Tetragonal RbSnTe2 from first principles

RbSnTe2 was built from KSnTe2 (I4/mcm) by replacing K by Rb.

Method
We optimised the atoms and lattice with plane-wave r2SCAN in VASP, keeping the symmetry. We then ran HLE17 (VASP) on the result. For comparison we relaxed it with PBEsol (GPAW) and the machine-learned potential SevenNet-l3i5.

Computing times, on virtual CPUs of a shared AMD EPYC server
Method | k-points | One run
r2SCAN (VASP) | 6×6×6 | not given
r2SCAN (GPAW) | 6×6×6 | 2.6 min on 6 CPUs
PBEsol (GPAW) | 6×6×6 | 2.1 min on 2 CPUs
HLE17 (VASP) | 6×6×6 | not given
HSE06 (VASP) | 6×6×6 | not given
SevenNet-l3i5 | n/a | under 1 s on 1 CPU
One run is the wall time to compute the 8-atom cell from scratch, at fixed geometry with those k-points, plus any analysis of its bands, orbitals and charges, which differs between methods. HSE06 (VASP) takes its exact exchange from every second k-point along each axis.

A machine-learned potential finds that this structure, once disturbed, distorts and gains at least 22 meV per atom. HLE17 is the meta-GGA TPSS with its exchange raised by a quarter and its correlation halved, for band gaps. The density of states is a broadened average over interpolated bands, and can be 20% or more from the value at the Fermi level itself.

Structure
data_RbSnTe2
_symmetry_space_group_name_H-M 'I4/mcm'
_symmetry_Int_Tables_number 140
_cell_length_a 8.94
_cell_length_b 8.94
_cell_length_c 7.541
_cell_angle_alpha 90
_cell_angle_beta 90
_cell_angle_gamma 90
loop_
_atom_site_label
_atom_site_fract_x
_atom_site_fract_y
_atom_site_fract_z
Rb1 0 0 0.25
Sn1 0 0.5 0.25
Te1 0.3208 0.1792 0

Properties
Method | Formation energy (eV/atom) | Volume per atom (Å³) | Density of states at E_F (states/eV per atom)
r2SCAN | −0.666 | 37.67 | 0.32
PBEsol | −0.538 | 35.17 | 0.31
SevenNet-l3i5 | −0.578 | 37.79 | n/a
HLE17 | n/a | n/a | 0.40

It has no band gap in r2SCAN, and the states at the Fermi level are mainly Te p and Sn s. It has none in HSE06 either.

Stability
At 0 K, SevenNet-l3i5 finds it unstable, with imaginary vibration at the zone centre (down to 55i cm⁻¹).